LaRuFe2O6 (R3)

This crystal was modelled from BiRuFe2O6 (R3; itself made from BiFeO3 by substitution) by replacing Bi by La.

PBE: plane-wave DFT, gave the structure
SevenNet-l3i5: machine-learned potential, relaxed for itself
r2SCAN: meta-GGA DFT, at the PBE geometry

Computing times, on virtual CPUs of a shared Intel Xeon (Granite Rapids) server
Method | k-points | One run
PBE | 7×7×7 | 94 s on 4 CPUs
r2SCAN | 7×7×7 | 6 min on 1 CPU
SevenNet-l3i5 | n/a | under 1 s on 1 CPU
One run is the wall time to compute the 10-atom cell from scratch, at fixed geometry with those k-points, plus any analysis of its bands, orbitals and charges, which differs between methods.

Bulk LaRuFe2O6 was computed with one antiparallel order, which can lower its symmetry. At its relaxed geometry under PBE, the parallel order ends about 150 meV per magnetic atom higher, and no other order was tried.

The crystal is trigonal, R3 (No. 146, hexagonal axes), with a = 5.348 Å, c = 14.260 Å. Its sites are O 9b (0.3544, 0.2504, 0.2187), 9b (0.0001, 0.3548, 0.0440); Fe 3a (0, 0, 0.7697), 3a (0, 0, 0.2928); Ru 3a (0, 0, 0.9788); La 3a (0, 0, 0.5169).

Band gap (eV): r2SCAN gives 0.21
Spin moment per atom (μB): r2SCAN gives 0.10
Volume per atom (Å³): SevenNet-l3i5 gives 12.13
Bulk modulus (GPa): SevenNet-l3i5 gives 136

The hybrid HSE06 in a DFT program has no result, as its electronic state failed the program's own checks.

At 0 K, SevenNet-l3i5 finds no imaginary vibration in a supercell of 80 atoms.